Au6ZnGa (Cmmm)

Au6ZnGa was built from Au6ZnGa (C2/m) by rearranging the Zn and Ga atoms into a pattern of space group Cmmm.

We optimised the atoms and lattice with plane-wave r2SCAN in VASP, keeping the symmetry. For comparison we relaxed it with BEEF-vdW (VASP).

Computing times, on virtual CPUs of a shared Intel Xeon server
Method | k-points | One run
r2SCAN (VASP) | 7×7×13 | not given
r2SCAN (GPAW) | 7×7×13 | 5.4 min on 8 CPUs
BEEF-vdW (VASP) | 7×7×13 | not given
One run is the wall time to compute the 8-atom cell from scratch, at fixed geometry with those k-points, plus any analysis of its bands, orbitals and charges, which differs between methods.

BEEF-vdW is a GGA with nonlocal correlation for dispersion forces, fitted with surface chemistry in mind. The density of states is a broadened average over interpolated bands, and can be 20% or more from the value at the Fermi level itself.

The crystal is orthorhombic (Cmmm). Its primitive cell in JSON:
{"lattice_angstrom": [[-7.3397, -2.9832, 0.0], [7.3397, -2.9832, 0.0], [0.0, 0.0, 3.0739]], "species": ["Zn", "Ga", "Au", "Au", "Au", "Au", "Au", "Au"], "fractional": [[0.0, 0.0, 0.0], [0.5, 0.5, 0.0], [0.2484, 0.7516, 0.0], [0.7516, 0.2484, 0.0], [0.6365, 0.8639, 0.5], [0.1361, 0.3635, 0.5], [0.8639, 0.6365, 0.5], [0.3635, 0.1361, 0.5]]}

Property | Method and value
Formation energy (eV/atom) | r2SCAN gives −0.081
Volume per atom (Å³) | r2SCAN gives 16.83, BEEF-vdW gives 17.91
Density of states at E_F (states/eV per atom) | r2SCAN gives 0.28, BEEF-vdW gives 0.31

It has no band gap in r2SCAN. The machine-learned potential PET-OMAD-S has no result, as it relaxes the parent to another structure.